Relaxed structures: LiNbO3

Biaxial strain was applied to LiNbO3 in the (0001) plane. Positive strain is tensile. The atoms and the rest of the lattice relaxed, so that the only stress is the imposed one.

LiNbO3 (R-3), -0.75% biaxial strain in the (0001) plane, relaxed in PBEsol (VASP):
{"group": "R-3", "cell": {"a": 5.154, "c": 14.194}, "sites": [["Li", "6c", 0, 0, 0.3562], ["Nb", "6c", 0, 0, 0.1443], ["O", "18f", 0.0179, 0.377, 0.422]]}

LiNbO3 (R-3), -1.5% biaxial strain in the (0001) plane, relaxed in PBEsol (VASP):
{"group": "R-3", "cell": {"a": 5.115, "c": 14.235}, "sites": [["Li", "6c", 0, 0, 0.3555], ["Nb", "6c", 0, 0, 0.1441], ["O", "18f", 0.0189, 0.6437, 0.422]]}

LiNbO3 (R-3), -2.25% biaxial strain in the (0001) plane, relaxed in PBEsol (VASP):
{"group": "R-3", "cell": {"a": 5.076, "c": 14.281}, "sites": [["Li", "6c", 0, 0, 0.3547], ["Nb", "6c", 0, 0, 0.1438], ["O", "18f", 0.0199, 0.6465, 0.4219]]}

LiNbO3 (R-3), -2.25% biaxial strain in the (0001) plane, other dimensions held, relaxed in PBEsol (VASP):
{"group": "R-3", "cell": {"a": 5.076, "c": 14.157}, "sites": [["Li", "6c", 0, 0, 0.3549], ["Nb", "6c", 0, 0, 0.1435], ["O", "18f", 0.0198, 0.7066, 0.7548]]}
